VRu2NbN4 (P3m1)

This crystal was modelled from TiTa2NbN4 (P3m1; itself made from NbN by substitution) by replacing Ti by Zr, then replacing Zr by V, then replacing Ta by Ru.

Method
Our DFT code relaxed the cell in PBE, with our DFT code's soft PAW datasets, plane waves to 420 eV, Gaussian smearing of 0.1 eV. That geometry also served for the hybrid HSEsol (our DFT code). A copy was also relaxed with the machine-learned potential MACE-MPA-0.

Computing times, on virtual CPUs of a shared Intel Xeon (Granite Rapids) server
Method | k-points | One run
PBE (our DFT code) | 13×13×3 | 1.8 min on 2 CPUs
SCAN (VASP) | 13×13×3 | not given
HSEsol (our DFT code) | 7×7×2 | 4.1 min on 6 CPUs
MACE-MPA-0 | n/a | under 1 s on 1 CPU
One run is the wall time to compute the 8-atom cell from scratch, at fixed geometry with those k-points, plus any analysis of its bands, orbitals and charges, which differs between methods.

A machine-learned potential finds that this structure, once disturbed, distorts and gains at least 34 meV per atom. The density of states is a broadened average over interpolated bands, and can be 20% or more from the value at the Fermi level itself. Bulk VRu2NbN4 was computed with parallel spins. At its relaxed geometry under PBE, the lower of two antiparallel starts ends within 15 meV per magnetic atom, so the true order is left open.

Structure
data_VRu2NbN4
_symmetry_space_group_name_H-M 'P3m1'
_symmetry_Int_Tables_number 156
_cell_length_a 3.21
_cell_length_b 3.21
_cell_length_c 10.782
_cell_angle_alpha 90
_cell_angle_beta 90
_cell_angle_gamma 120
loop_
_atom_site_label
_atom_site_fract_x
_atom_site_fract_y
_atom_site_fract_z
N1 0.3333 0.6667 0.1644
N2 0.6667 0.3333 0.452
N3 0.3333 0.6667 0.6939
N4 0.6667 0.3333 0.9458
V1 0.3333 0.6667 0.9933
Nb1 0.6667 0.3333 0.2679
Ru1 0.3333 0.6667 0.4956
Ru2 0.6667 0.3333 0.757

Properties
Method | Formation energy (eV/atom) | Spin moment per atom (μB) | Volume per atom (Å³) | Density of states at E_F (states/eV per atom)
PBE | −0.195 | 0.09 | 12.02 | 0.63
HSEsol | n/a | 0.24 | n/a | n/a
MACE-MPA-0 | −0.262 | n/a | 11.63 | n/a

It has no band gap in PBE, and the states at the Fermi level are mainly V d and Ru d.

Stability
At 0 K, MACE-MPA-0 finds a vibration that is very soft or unstable.